Relaxed structures: InSbSe3

One point defect at a time was put into a sheet of InSbSe3: Se vacancy (next to 1 In and 2 Sb); Se vacancy (next to 3 In and 3 Sb); Sb vacancy. The perfect cell has 20 atoms. Its lattice was held, and the atoms relaxed.

A sheet of InSbSe3, relaxed in PBEsol:
20
Lattice="-7.8627 0 0 3.9313 -6.8147 0 0 0 20.0563" pbc="T T F"
Se -3.931 -4.594 6.587
Se 0 -4.594 6.587
Se -5.897 -1.129 6.724
Se -1.966 -1.129 6.724
Sb -1.966 -3.454 8.069
Sb 1.966 -3.454 8.069
In -3.931 -0.017 8.193
In 0 -0.017 8.193
Se -1.966 -5.807 9.951
Se 1.966 -5.807 9.951
Se -3.931 -2.4 10.106
Se 0 -2.4 10.106
In -1.966 -3.424 11.863
In 1.966 -3.424 11.863
Sb -3.931 -0.047 11.987
Sb 0 -0.047 11.987
Se -3.931 -4.536 13.332
Se 0 -4.536 13.332
Se -5.897 -1.187 13.47
Se -1.966 -1.187 13.47

A neutral Se vacancy (next to 1 In and 2 Sb) in a sheet of InSbSe3, 20-atom cell, relaxed in PBEsol:
19
Lattice="-7.8627 0 0 3.9313 -6.8147 0 0 0 20.0563" pbc="T T F"
Se -3.89 -4.58 6.559
Se -0.042 -4.58 6.559
Se -1.966 -1.12 6.722
Se -5.897 -1.176 6.759
Sb 1.966 -3.513 8.019
Sb -1.966 -3.406 8.099
In -3.924 -6.807 8.201
In -0.008 -6.807 8.201
Se -1.966 -5.76 10.013
Se 1.966 -6.078 10.051
Se -3.962 -2.379 10.118
Se 0.03 -2.379 10.118
In 1.966 -3.774 11.572
In -1.966 -3.238 11.914
Sb -7.648 -0.038 12.089
Sb -4.146 -0.038 12.089
Se -3.937 -4.464 13.28
Se 0.005 -4.464 13.28
Se -1.966 -1.029 13.452

A neutral Se vacancy (next to 1 In and 2 Sb) in a sheet of InSbSe3, 20-atom cell, relaxed in r2SCAN:
19
Lattice="-7.9003 0 0 3.9502 -6.9155 0 0 0 20.0563" pbc="T T F"
Se -3.915 -4.69 6.537
Se -0.035 -4.69 6.537
Se -5.925 -1.206 6.726
Se -1.975 -1.17 6.742
Sb 1.975 -3.576 7.924
Sb -1.975 -3.488 8.071
In -3.966 -0.032 8.222
In 0.016 -0.032 8.222
Se 1.975 -6.15 10.003
Se -1.975 -5.898 9.986
Se -3.968 -2.425 10.138
Se 0.017 -2.425 10.138
In 1.975 -3.856 11.501
In -1.975 -3.166 11.962
Sb -3.703 -6.903 12.167
Sb -0.247 -6.903 12.167
Se -3.956 -4.499 13.263
Se 0.006 -4.499 13.263
Se -1.975 -0.994 13.527

A neutral Se vacancy (next to 3 In and 3 Sb) in a sheet of InSbSe3, 20-atom cell, relaxed in PBEsol:
19
Lattice="-7.8627 0 0 3.9313 -6.8147 0 0 0 20.0563" pbc="T T F"
Se -3.878 -4.774 6.631
Se -0.045 -4.65 6.585
Se -1.739 -1.157 6.699
Se -5.463 -1.445 6.874
Sb 2.006 -3.728 8.133
Sb -1.913 -3.482 8.063
In -7.499 -0.318 8.06
In 0.38 -6.796 8.45
Se -2.206 -5.759 9.989
Se -0.06 -2.337 10.094
Se -4.096 -2.521 10.255
Sb -0.052 -6.761 11.615
Sb 3.667 -6.673 11.955
In -2.153 -3.311 11.995
In -6.016 -3.125 12.102
Se -0.116 -4.498 13.201
Se -6.085 -0.792 13.355
Se -4.103 -4.48 13.483
Se -2.225 -1.069 13.466

A neutral Sb vacancy in a sheet of InSbSe3, 20-atom cell, relaxed in PBEsol:
19
Lattice="-7.8627 0 0 3.9313 -6.8147 0 0 0 20.0563" pbc="T T F"
Se 0.143 -4.325 6.581
Se -3.753 -4.348 6.771
Se -1.788 -0.821 6.803
Se -5.881 -0.939 6.855
In 0.079 -6.559 8.099
Sb -1.806 -3.188 8.152
Sb -5.824 -3.224 8.265
In -3.838 -6.605 8.465
Se -1.83 -5.499 9.92
Se -3.772 -2.296 9.909
Se 1.885 -5.584 10.018
Se 0.01 -2.123 10.136
Sb -3.897 -0.266 11.841
Se -6.51 -1.522 12.125
In -2.191 -3.786 12.16
In 1.99 -4.062 12.338
Se -3.922 -5.229 13.378
Se -2.248 -1.461 13.357
Se -0.175 -4.942 13.519

A neutral Sb vacancy in a sheet of InSbSe3, 20-atom cell, relaxed in r2SCAN:
19
Lattice="-7.9003 0 0 3.9502 -6.9155 0 0 0 20.0563" pbc="T T F"
Se 0.124 -4.36 6.551
Se -3.726 -4.311 6.74
Se -5.922 -0.841 6.813
Se -1.75 -0.74 6.763
In 0.104 -6.634 8.072
Sb -1.778 -3.133 8.094
Sb -5.84 -3.162 8.181
In -3.84 -6.596 8.47
Se -3.821 -2.145 9.727
Se -1.861 -5.458 9.939
Se 1.915 -5.564 9.967
Se 0.083 -2.073 10.113
Sb -3.922 -0.407 11.865
Se -6.488 -1.673 12.161
In -2.218 -4.128 12.341
In 1.949 -4.252 12.381
Se -2.327 -1.711 13.329
Se -4.061 -5.405 13.539
Se -0.156 -5.17 13.643
